Relaxed structures: SrSiO3

In SrSiO3, one Si atom in 6 (site 3 of 3) was replaced by Cr, Fe or Sn. All runs used one cell of 30 atoms, in which the atoms and the lattice relaxed.

SrSiO3 (P-1), relaxed in HSE06:
{"group": "P-1", "cell": {"a": 6.967, "b": 6.981, "c": 9.749, "alpha": 69.18, "beta": 83.41, "gamma": 75.26}, "sites": [["O", "2i", 0.0354, 0.7389, 0.3925], ["O", "2i", 0.1342, 0.9923, 0.8627], ["O", "2i", 0.1348, 0.6023, 0.0565], ["O", "2i", 0.1399, 0.0981, 0.2605], ["O", "2i", 0.2278, 0.8965, 0.6232], ["O", "2i", 0.2703, 0.4784, 0.7372], ["O", "2i", 0.3832, 0.836, 0.0799], ["O", "2i", 0.4311, 0.3676, 0.4002], ["O", "2i", 0.4361, 0.6865, 0.8606], ["Si", "2i", 0.0405, 0.0194, 0.7058], ["Si", "2i", 0.2686, 0.7687, 0.9782], ["Si", "2i", 0.38, 0.6667, 0.7066], ["Sr", "2i", 0.0822, 0.4077, 0.3392], ["Sr", "2i", 0.2388, 0.2519, 0.9969], ["Sr", "2i", 0.4139, 0.765, 0.3461]]}

SrSiO3 (P-1), relaxed in r2SCAN+rVV10:
{"group": "P-1", "cell": {"a": 6.9, "b": 6.918, "c": 9.65, "alpha": 69.77, "beta": 83.08, "gamma": 75.67}, "sites": [["O", "2i", 0.0304, 0.7423, 0.3964], ["O", "2i", 0.1324, 0.6046, 0.0542], ["O", "2i", 0.134, 0.1034, 0.2618], ["O", "2i", 0.1395, 0.9959, 0.8611], ["O", "2i", 0.2398, 0.8932, 0.6207], ["O", "2i", 0.2753, 0.4737, 0.7385], ["O", "2i", 0.3816, 0.8386, 0.0842], ["O", "2i", 0.4205, 0.3751, 0.4011], ["O", "2i", 0.4445, 0.6875, 0.8614], ["Si", "2i", 0.0471, 0.0174, 0.703], ["Si", "2i", 0.2698, 0.7713, 0.9786], ["Si", "2i", 0.3892, 0.6618, 0.7071], ["Sr", "2i", 0.0761, 0.4168, 0.3356], ["Sr", "2i", 0.2409, 0.251, 0.9983], ["Sr", "2i", 0.4133, 0.7751, 0.3505]]}

SrSiO3 (P-1), relaxed in B3LYP:
{"group": "P-1", "cell": {"a": 7.028, "b": 7.04, "c": 9.829, "alpha": 69.04, "beta": 83.64, "gamma": 75.3}, "sites": [["O", "2i", 0.0357, 0.7383, 0.3911], ["O", "2i", 0.1335, 0.9912, 0.8629], ["O", "2i", 0.1368, 0.6027, 0.0566], ["O", "2i", 0.1406, 0.0956, 0.2604], ["O", "2i", 0.2241, 0.898, 0.6245], ["O", "2i", 0.2687, 0.4817, 0.7368], ["O", "2i", 0.3841, 0.8354, 0.0782], ["O", "2i", 0.4329, 0.6878, 0.8597], ["O", "2i", 0.4355, 0.3638, 0.4], ["Si", "2i", 0.039, 0.0207, 0.7062], ["Si", "2i", 0.2689, 0.7687, 0.9777], ["Si", "2i", 0.3771, 0.6696, 0.706], ["Sr", "2i", 0.0845, 0.405, 0.3403], ["Sr", "2i", 0.2375, 0.2526, 0.9963], ["Sr", "2i", 0.4157, 0.7632, 0.3441]]}

Cr substituting for Si (site 3 of 3) in SrSiO3 (P-1), 1 in 6, spin-polarized, relaxed in HSE06:
30
Lattice="6.9719 -0.0195 -0.013 1.722 6.7741 0.0551 1.0795 3.3139 9.1731" pbc="T T T"
Sr 2.111 1.72 0.033
Sr 6.592 5.062 0.058
Si 5.527 1.626 0.2
O 2.055 4.285 0.556
O 4.173 6.01 0.81
O 6.183 0.487 1.252
O 4.615 2.543 1.281
O 1.408 1.535 2.402
O 6.256 4.366 2.407
Si 5.198 3.19 2.688
Si 8.68 7.592 2.743
Sr 1.613 3.871 3.161
Sr 4.553 6.302 3.185
O 5.954 1.912 3.446
O 1.931 6.296 3.641
O 4.061 3.769 3.665
O 5.759 6.176 5.43
O 7.783 3.791 5.594
O 3.788 8.224 5.712
Sr 5.19 3.667 5.991
Sr 8.148 6.184 6.082
Si 1.074 2.49 6.476
Cr 4.611 6.826 6.522
O 3.484 5.58 6.775
O 8.352 8.529 6.83
O 5.249 7.598 8.025
O 3.571 9.597 7.966
O 5.587 4.174 8.411
O 7.754 5.814 8.681
Si 4.264 8.498 9.034

Cr substituting for Si (site 3 of 3) in SrSiO3 (P-1), 1 in 6, spin-polarized, relaxed in PBEsol:
30
Lattice="6.9144 -0.0153 0.0319 1.712 6.7337 0.0106 1.1311 3.22 9.0798" pbc="T T T"
Sr 2.105 1.703 0.042
Sr 6.537 5.056 0.049
Si 5.475 1.615 0.205
O 2.025 4.259 0.52
O 4.15 6 0.826
O 6.105 0.468 1.282
O 4.52 2.535 1.263
O 1.383 1.557 2.394
O 6.2 4.37 2.376
Si 5.117 3.21 2.664
Si 8.586 7.566 2.739
Sr 1.589 3.885 3.073
Sr 4.508 6.315 3.205
O 5.842 1.928 3.475
O 3.983 3.811 3.642
O 1.908 6.271 3.612
O 5.799 5.992 5.363
O 7.791 3.681 5.525
O 3.903 8.073 5.598
Sr 5.203 3.519 5.895
Sr 8.143 6.043 6.079
Si 1.162 2.384 6.385
Cr 4.666 6.659 6.466
O 3.516 5.426 6.703
O 8.369 8.374 6.745
O 3.635 9.498 7.841
O 5.328 7.491 7.939
O 5.602 4.06 8.298
O 7.776 5.717 8.62
Si 4.306 8.389 8.931

Cr substituting for Si (site 3 of 3) in SrSiO3 (P-1), 1 in 6, spin-polarized, relaxed in r2SCAN:
30
Lattice="6.9448 -0.0248 0.0283 1.7104 6.7554 0.0133 1.1268 3.2348 9.1182" pbc="T T T"
Sr 2.108 1.709 0.04
Sr 6.564 5.063 0.053
Si 5.496 1.612 0.217
O 2.044 4.28 0.514
O 4.151 6.011 0.814
O 6.131 0.475 1.29
O 4.557 2.532 1.277
O 1.371 1.554 2.401
O 6.213 4.363 2.392
Si 5.141 3.203 2.677
Si 8.609 7.581 2.746
Sr 1.593 3.893 3.094
Sr 4.531 6.338 3.204
O 5.875 1.924 3.47
O 4.006 3.793 3.648
O 1.894 6.301 3.615
O 5.808 6.036 5.386
O 7.825 3.682 5.561
O 3.881 8.105 5.625
Sr 5.201 3.526 5.93
Sr 8.167 6.062 6.099
Si 1.157 2.396 6.414
Cr 4.671 6.701 6.489
O 3.524 5.458 6.728
O 8.4 8.405 6.777
O 3.638 9.509 7.866
O 5.327 7.516 7.976
O 5.623 4.08 8.35
O 7.784 5.722 8.667
Si 4.312 8.418 8.96

Cr substituting for Si (site 3 of 3) in SrSiO3 (P-1), 1 in 6, spin-polarized, relaxed in r2SCAN+rVV10:
30
Lattice="6.899 -0.0304 0.0546 1.6937 6.7203 -0.0008 1.1514 3.19 9.0637" pbc="T T T"
Sr 2.096 1.701 0.048
Sr 6.521 5.038 0.058
Si 5.452 1.595 0.234
O 2.026 4.259 0.492
O 4.123 5.99 0.82
O 6.075 0.457 1.315
O 4.495 2.51 1.284
O 1.352 1.561 2.396
O 6.163 4.343 2.383
Si 5.083 3.195 2.677
Si 8.534 7.542 2.757
Sr 1.577 3.894 3.052
Sr 4.515 6.339 3.205
O 5.801 1.914 3.486
O 3.958 3.795 3.647
O 1.877 6.276 3.607
O 5.809 5.946 5.346
O 7.801 3.618 5.526
O 3.922 8.028 5.566
Sr 5.168 3.436 5.894
Sr 8.138 5.974 6.1
Si 1.197 2.348 6.358
Cr 4.687 6.618 6.453
O 3.531 5.386 6.69
O 8.385 8.309 6.739
O 3.659 9.444 7.795
O 5.352 7.455 7.925
O 5.62 4.022 8.295
O 7.771 5.663 8.648
Si 4.323 8.354 8.899

Cr substituting for Si (site 3 of 3) in SrSiO3 (P-1), 1 in 6, spin-polarized, relaxed in B3LYP:
30
Lattice="7.0324 -0.0266 -0.0334 1.73 6.8332 0.0668 1.0589 3.3646 9.2534" pbc="T T T"
Sr 2.125 1.741 0.033
Sr 6.649 5.09 0.052
Si 5.572 1.63 0.195
O 2.081 4.326 0.563
O 4.201 6.055 0.804
O 6.241 0.491 1.246
O 4.668 2.551 1.289
O 1.415 1.535 2.423
O 6.305 4.378 2.419
Si 5.249 3.196 2.706
Si 8.751 7.644 2.754
Sr 1.627 3.894 3.205
Sr 4.592 6.337 3.189
O 6.017 1.911 3.446
O 4.108 3.774 3.686
O 1.935 6.348 3.671
O 5.767 6.266 5.473
O 7.823 3.847 5.64
O 3.772 8.339 5.779
Sr 5.201 3.733 6.058
Sr 8.183 6.262 6.112
Si 1.049 2.545 6.539
Cr 4.609 6.926 6.568
O 3.481 5.669 6.837
O 8.392 8.632 6.882
O 3.56 9.695 8.045
O 5.245 7.694 8.088
O 5.604 4.228 8.492
O 7.775 5.872 8.746
Si 4.266 8.594 9.112

Fe substituting for Si (site 3 of 3) in SrSiO3 (P-1), 1 in 6, spin-polarized, relaxed in HSE06:
30
Lattice="6.937 -0.0533 -0.0105 1.6803 6.7775 0.0868 1.0614 3.3559 9.2119" pbc="T T T"
Sr 2.138 1.755 0.057
Sr 6.531 5.043 0.088
Si 5.505 1.596 0.204
O 1.999 4.312 0.628
O 4.126 6.029 0.835
O 6.154 0.457 1.258
O 4.586 2.507 1.29
O 1.41 1.531 2.408
O 6.198 4.343 2.431
Si 5.152 3.156 2.706
Si 8.605 7.562 2.781
Sr 1.567 3.856 3.22
Sr 4.49 6.273 3.203
O 5.926 1.882 3.456
O 4.012 3.727 3.682
O 1.885 6.301 3.683
O 5.663 6.134 5.439
O 7.707 3.829 5.658
O 3.74 8.326 5.75
Sr 5.135 3.68 6.029
Sr 8.089 6.199 6.123
Si 1.059 2.543 6.508
Fe 4.588 6.878 6.549
O 3.508 5.584 6.768
O 8.264 8.532 6.887
O 3.502 9.644 8.039
O 5.131 7.597 8.136
O 5.551 4.186 8.451
O 7.712 5.83 8.724
Si 4.186 8.551 9.119

Fe substituting for Si (site 3 of 3) in SrSiO3 (P-1), 1 in 6, spin-polarized, relaxed in PBEsol:
30
Lattice="6.8578 -0.0344 0.021 1.6797 6.7373 0.0311 1.0991 3.252 9.1462" pbc="T T T"
Sr 6.455 5.039 0.046
Sr 2.125 1.746 0.051
Si 5.438 1.583 0.198
O 1.932 4.306 0.622
O 4.101 6.01 0.829
O 6.072 0.449 1.282
O 4.477 2.497 1.264
O 1.398 1.551 2.404
O 6.123 4.36 2.37
Si 5.058 3.186 2.668
Si 8.51 7.551 2.762
Sr 1.536 3.872 3.14
Sr 4.466 6.293 3.201
O 5.807 1.917 3.475
O 3.928 3.784 3.648
O 1.88 6.281 3.66
O 5.671 5.976 5.343
O 7.68 3.722 5.592
O 3.945 8.233 5.649
Sr 5.112 3.547 5.936
Sr 8.067 6.047 6.116
Si 1.154 2.432 6.433
Fe 4.637 6.721 6.5
O 3.536 5.428 6.751
O 8.289 8.36 6.778
O 3.542 9.538 7.941
O 5.107 7.43 8.091
O 5.542 4.042 8.364
O 7.687 5.734 8.664
Si 4.175 8.435 9.054

Fe substituting for Si (site 3 of 3) in SrSiO3 (P-1), 1 in 6, spin-polarized, relaxed in r2SCAN:
30
Lattice="6.8958 -0.0528 0.0242 1.671 6.759 0.0347 1.1007 3.2654 9.1667" pbc="T T T"
Sr 2.127 1.746 0.053
Sr 6.486 5.044 0.062
Si 5.461 1.58 0.212
O 1.962 4.318 0.6
O 4.098 6.025 0.828
O 6.095 0.45 1.291
O 4.515 2.494 1.279
O 1.378 1.55 2.407
O 6.141 4.347 2.395
Si 5.083 3.175 2.683
Si 8.526 7.559 2.77
Sr 1.541 3.881 3.15
Sr 4.475 6.318 3.211
O 5.838 1.905 3.472
O 3.95 3.761 3.656
O 1.852 6.309 3.653
O 5.699 5.996 5.377
O 7.73 3.711 5.624
O 3.883 8.227 5.667
Sr 5.128 3.534 5.961
Sr 8.098 6.062 6.133
Si 1.15 2.439 6.45
Fe 4.651 6.743 6.517
O 3.544 5.459 6.747
O 8.314 8.391 6.812
O 3.555 9.548 7.947
O 5.15 7.477 8.104
O 5.57 4.068 8.396
O 7.711 5.732 8.702
Si 4.201 8.461 9.06

Fe substituting for Si (site 3 of 3) in SrSiO3 (P-1), 1 in 6, spin-polarized, relaxed in r2SCAN+rVV10:
30
Lattice="6.847 -0.0557 0.0608 1.6566 6.7256 0.0064 1.1399 3.1993 9.0989" pbc="T T T"
Sr 2.105 1.732 0.059
Sr 6.434 5.02 0.058
Si 5.41 1.561 0.237
O 1.942 4.296 0.558
O 4.06 6.01 0.836
O 6.032 0.436 1.328
O 4.447 2.476 1.286
O 1.351 1.566 2.405
O 6.086 4.333 2.378
Si 5.018 3.177 2.68
Si 8.444 7.53 2.779
Sr 1.524 3.897 3.084
Sr 4.46 6.336 3.213
O 5.75 1.905 3.494
O 1.831 6.295 3.634
O 3.897 3.777 3.651
O 5.719 5.878 5.329
O 7.726 3.619 5.579
O 3.959 8.125 5.581
Sr 5.108 3.417 5.913
Sr 8.087 5.945 6.137
Si 1.215 2.363 6.376
Fe 4.691 6.638 6.47
O 3.57 5.369 6.703
O 8.325 8.27 6.756
O 3.603 9.461 7.844
O 5.204 7.402 8.039
O 5.577 3.982 8.337
O 7.705 5.647 8.675
Si 4.229 8.379 8.975

Fe substituting for Si (site 3 of 3) in SrSiO3 (P-1), 1 in 6, spin-polarized, relaxed in B3LYP:
30
Lattice="6.9937 -0.0543 -0.0292 1.6933 6.8359 0.0902 1.0452 3.3946 9.2886" pbc="T T T"
Sr 2.151 1.775 0.058
Sr 6.589 5.076 0.075
Si 5.547 1.604 0.197
O 2.018 4.357 0.634
O 4.153 6.074 0.825
O 6.209 0.468 1.254
O 4.632 2.519 1.293
O 1.414 1.534 2.43
O 6.245 4.36 2.432
Si 5.198 3.17 2.716
Si 8.674 7.623 2.788
Sr 4.531 6.317 3.206
Sr 1.582 3.885 3.254
O 5.98 1.891 3.454
O 4.057 3.745 3.695
O 1.891 6.357 3.708
O 5.677 6.216 5.467
O 7.753 3.874 5.701
O 3.758 8.434 5.807
Sr 5.153 3.737 6.084
Sr 8.129 6.265 6.149
Si 1.048 2.582 6.563
Fe 4.601 6.96 6.595
O 3.516 5.663 6.837
O 8.32 8.621 6.921
O 3.499 9.727 8.109
O 5.121 7.672 8.2
O 5.572 4.226 8.527
O 7.732 5.882 8.783
Si 4.187 8.635 9.192

Sn substituting for Si (site 3 of 3) in SrSiO3 (P-1), 1 in 6, relaxed in HSE06:
30
Lattice="7.0117 -0.0294 -0.1171 1.7222 6.8326 0.1916 0.9444 3.562 9.3307" pbc="T T T"
Sr 2.107 1.773 0.068
Sr 6.675 5.071 0.09
Si 5.573 1.64 0.186
O 2.11 4.314 0.635
O 4.174 6.129 0.864
O 6.271 0.475 1.185
O 4.667 2.508 1.313
O 6.303 4.331 2.426
O 1.466 1.521 2.452
Si 5.265 3.136 2.73
Si 8.784 7.611 2.81
Sr 4.613 6.245 3.183
O 6.069 1.851 3.423
Sr 1.604 3.825 3.401
O 4.128 3.708 3.721
O 1.999 6.303 3.785
O 5.683 6.398 5.403
O 7.527 4.102 5.675
O 3.578 8.748 5.843
Sr 5.004 3.945 6.149
Sr 8.039 6.445 6.082
Si 0.834 2.801 6.61
Sn 4.475 7.191 6.647
O 3.248 5.748 6.945
O 8.202 8.797 6.987
O 3.365 9.887 8.225
O 5.194 8.007 8.269
O 5.494 4.461 8.538
O 7.642 6.109 8.826
Si 4.136 8.835 9.279

Sn substituting for Si (site 3 of 3) in SrSiO3 (P-1), 1 in 6, relaxed in PBEsol:
30
Lattice="6.9592 -0.037 -0.1036 1.702 6.7867 0.1861 0.9505 3.5274 9.288" pbc="T T T"
Sr 2.107 1.765 0.076
Sr 6.627 5.056 0.101
Si 5.534 1.628 0.17
O 2.083 4.283 0.661
O 4.172 6.107 0.875
O 4.598 2.491 1.294
O 7.913 7.229 1.364
O 1.463 1.52 2.44
O 6.255 4.321 2.417
Si 5.204 3.124 2.716
Si 8.703 7.548 2.808
Sr 4.565 6.212 3.192
O 5.996 1.832 3.434
Sr 1.575 3.8 3.388
O 4.062 3.706 3.709
O 1.982 6.245 3.782
O 5.663 6.299 5.374
O 7.469 4.059 5.635
O 3.588 8.682 5.795
Sr 4.958 3.872 6.106
Sr 7.988 6.38 6.08
Si 0.846 2.771 6.577
Sn 4.459 7.104 6.632
O 3.218 5.652 6.914
O 8.138 8.702 6.966
O 1.65 3.049 8.011
O 5.201 7.939 8.252
O 5.461 4.416 8.462
O 7.625 6.069 8.783
Si 4.123 8.771 9.256

Sn substituting for Si (site 3 of 3) in SrSiO3 (P-1), 1 in 6, relaxed in r2SCAN:
30
Lattice="6.9849 -0.046 -0.1135 1.6994 6.8069 0.1934 0.9369 3.5499 9.3253" pbc="T T T"
Sr 2.107 1.771 0.072
Sr 6.643 5.06 0.102
Si 5.548 1.623 0.179
O 2.097 4.303 0.651
O 4.169 6.112 0.867
O 6.234 0.449 1.181
O 4.63 2.485 1.306
O 1.455 1.516 2.448
O 6.265 4.309 2.43
Si 5.224 3.113 2.728
Si 8.725 7.56 2.813
Sr 4.593 6.232 3.191
O 6.028 1.825 3.426
Sr 1.58 3.806 3.412
O 4.086 3.682 3.719
O 1.972 6.272 3.788
O 5.657 6.352 5.397
O 7.484 4.072 5.668
O 3.563 8.722 5.84
Sr 4.946 3.885 6.139
Sr 7.998 6.412 6.087
Si 0.833 2.796 6.609
Sn 4.452 7.148 6.648
O 3.22 5.697 6.935
O 8.157 8.741 6.996
O 1.643 3.058 8.034
O 5.176 7.976 8.273
O 5.468 4.438 8.512
O 7.615 6.083 8.825
Si 4.114 8.808 9.282

Sn substituting for Si (site 3 of 3) in SrSiO3 (P-1), 1 in 6, relaxed in r2SCAN+rVV10:
30
Lattice="6.9415 -0.0582 -0.1098 1.677 6.7683 0.1998 0.9292 3.5382 9.2935" pbc="T T T"
Sr 2.101 1.767 0.076
Sr 6.596 5.031 0.112
Si 5.513 1.604 0.176
O 2.077 4.281 0.67
O 4.152 6.084 0.87
O 4.584 2.457 1.303
O 7.867 7.193 1.38
O 1.451 1.511 2.44
O 6.218 4.281 2.427
Si 5.179 3.087 2.725
Si 8.659 7.501 2.818
Sr 4.575 6.207 3.186
O 5.979 1.798 3.426
Sr 1.56 3.788 3.404
O 4.043 3.657 3.714
O 1.961 6.231 3.792
O 5.618 6.309 5.378
O 7.416 4.046 5.641
O 3.541 8.688 5.822
Sr 4.88 3.837 6.119
Sr 7.937 6.368 6.08
Si 0.824 2.792 6.584
Sn 4.416 7.104 6.628
O 3.187 5.653 6.913
O 8.09 8.677 6.983
O 1.633 3.061 8.009
O 5.141 7.935 8.251
O 5.431 4.412 8.469
O 7.573 6.054 8.8
Si 4.084 8.771 9.261

Sn substituting for Si (site 3 of 3) in SrSiO3 (P-1), 1 in 6, relaxed in B3LYP:
30
Lattice="7.0763 -0.0326 -0.1246 1.735 6.8944 0.1924 0.9427 3.5956 9.4001" pbc="T T T"
Sr 2.122 1.792 0.07
Sr 6.732 5.099 0.08
Si 5.619 1.643 0.189
O 2.134 4.357 0.628
O 4.19 6.182 0.865
O 6.327 0.485 1.194
O 4.719 2.522 1.323
O 6.353 4.353 2.435
O 1.465 1.53 2.474
Si 5.313 3.154 2.745
Si 8.856 7.678 2.826
Sr 4.653 6.295 3.194
O 6.126 1.865 3.431
Sr 1.622 3.862 3.423
O 4.175 3.73 3.739
O 2.001 6.367 3.807
O 5.727 6.466 5.436
O 7.596 4.137 5.723
O 3.6 8.842 5.891
Sr 8.107 6.499 6.117
Sr 5.048 3.989 6.202
Si 0.836 2.83 6.66
Sn 4.512 7.272 6.684
O 3.279 5.819 6.998
O 8.278 8.882 7.027
O 5.223 8.092 8.327
O 3.381 9.967 8.281
O 5.534 4.49 8.617
O 7.684 6.148 8.888
Si 4.157 8.919 9.342
